Relaxed structures: LaSeF

Films of LaSeF with (11-20) faces were cut to different thicknesses. Each has the bulk's composition, and bare surfaces. Indices refer to the conventional cell of the ordered crystal (P63/mmc). The in-plane lattice was held at the bulk's, and all atoms relaxed.

The (11-20) surface of LaSeF (P63/mmc), 4.2 Å film, relaxed in r2SCAN (VASP):
12
Lattice="7.307 0 0 0 8.2399 0 0 0 15.088" pbc="T T F"
F 6.775 2.06 6.196
F 0.532 6.18 6.196
Se 3.654 0 6.344
Se 3.654 4.12 6.344
La 1.578 2.06 7.113
La 5.729 6.18 7.113
La 5.232 2.06 7.975
La 2.075 6.18 7.975
Se 0 0 8.744
Se 0 4.12 8.744
F 3.121 2.06 8.892
F 4.186 6.18 8.892

The (11-20) surface of LaSeF (P63/mmc), 4.2 Å film, relaxed in PBEsol (Quantum ESPRESSO):
12
Lattice="7.2385 0 0 0 8.1269 0 0 0 15.088" pbc="T T F"
F 6.687 2.032 6.203
F 0.552 6.095 6.203
Se 3.619 0 6.35
Se 3.619 4.063 6.35
La 1.55 2.032 7.104
La 5.688 6.095 7.104
La 5.169 2.032 7.984
La 2.069 6.095 7.984
Se 0 0 8.738
Se 0 4.063 8.738
F 3.067 2.032 8.885
F 4.171 6.095 8.885

The (11-20) surface of LaSeF (P63/mmc), 6.3 Å film, relaxed in r2SCAN (VASP):
18
Lattice="7.307 0 0 0 8.2399 0 0 0 17.1761" pbc="T T F"
F 6.652 2.06 6.063
F 0.655 6.18 6.063
Se 3.654 0 6.498
La 1.468 2.06 6.547
Se 3.654 4.12 6.498
La 5.839 6.18 6.547
Se 0 0 8.588
F 2.527 2.06 8.588
La 4.973 2.06 8.588
Se 0 4.12 8.588
La 2.334 6.18 8.588
F 4.78 6.18 8.588
La 1.468 2.06 10.629
La 5.839 6.18 10.629
Se 3.654 0 10.679
Se 3.654 4.12 10.679
F 6.652 2.06 11.113
F 0.655 6.18 11.113

The (11-20) surface of LaSeF (P63/mmc), 6.3 Å film, relaxed in PBEsol (Quantum ESPRESSO):
18
Lattice="7.2385 0 0 0 8.1269 0 0 0 17.1761" pbc="T T F"
F 6.567 2.032 6.083
F 0.672 6.095 6.083
Se 3.619 0 6.527
Se 3.619 4.063 6.527
La 1.442 2.032 6.567
La 5.797 6.095 6.567
Se 0 0 8.588
F 2.496 2.032 8.588
La 4.923 2.032 8.588
Se 0 4.063 8.588
La 2.315 6.095 8.588
F 4.743 6.095 8.588
Se 3.619 0 10.649
La 1.442 2.032 10.609
Se 3.619 4.063 10.649
La 5.797 6.095 10.609
F 6.567 2.032 11.093
F 0.672 6.095 11.093

The (11-20) surface of LaSeF (P63/mmc), 8.4 Å film, relaxed in r2SCAN (VASP):
24
Lattice="7.307 0 0 0 8.2399 0 0 0 19.2641" pbc="T T F"
F 6.508 2.06 6.258
F 0.799 6.18 6.258
Se 3.654 0 6.435
Se 3.654 4.12 6.435
La 1.406 2.06 6.74
La 5.901 6.18 6.74
La 5.002 2.06 8.308
La 2.305 6.18 8.308
Se 0 0 8.568
Se 0 4.12 8.568
F 2.522 2.06 8.737
F 4.785 6.18 8.737
F 6.175 2.06 10.527
F 1.132 6.18 10.527
Se 3.654 0 10.696
Se 3.654 4.12 10.696
La 1.349 2.06 10.956
La 5.958 6.18 10.956
La 5.06 2.06 12.524
La 2.247 6.18 12.524
Se 0 0 12.829
Se 0 4.12 12.829
F 2.854 2.06 13.006
F 4.453 6.18 13.006

The (11-20) surface of LaSeF (P63/mmc), 8.4 Å film, relaxed in PBEsol (Quantum ESPRESSO):
24
Lattice="7.2385 0 0 0 8.1269 0 0 0 19.2641" pbc="T T F"
F 6.435 2.032 6.284
F 0.804 6.095 6.284
Se 3.619 0 6.463
Se 3.619 4.063 6.463
La 1.388 2.032 6.766
La 5.851 6.095 6.766
La 4.951 2.032 8.327
La 2.288 6.095 8.327
Se 0 0 8.592
Se 0 4.063 8.592
F 2.498 2.032 8.746
F 4.74 6.095 8.746
F 6.117 2.032 10.518
F 1.121 6.095 10.518
Se 3.619 0 10.672
Se 3.619 4.063 10.672
La 1.331 2.032 10.937
La 5.907 6.095 10.937
La 5.007 2.032 12.498
La 2.231 6.095 12.498
Se 0 0 12.801
Se 0 4.063 12.801
F 2.816 2.032 12.98
F 4.423 6.095 12.98
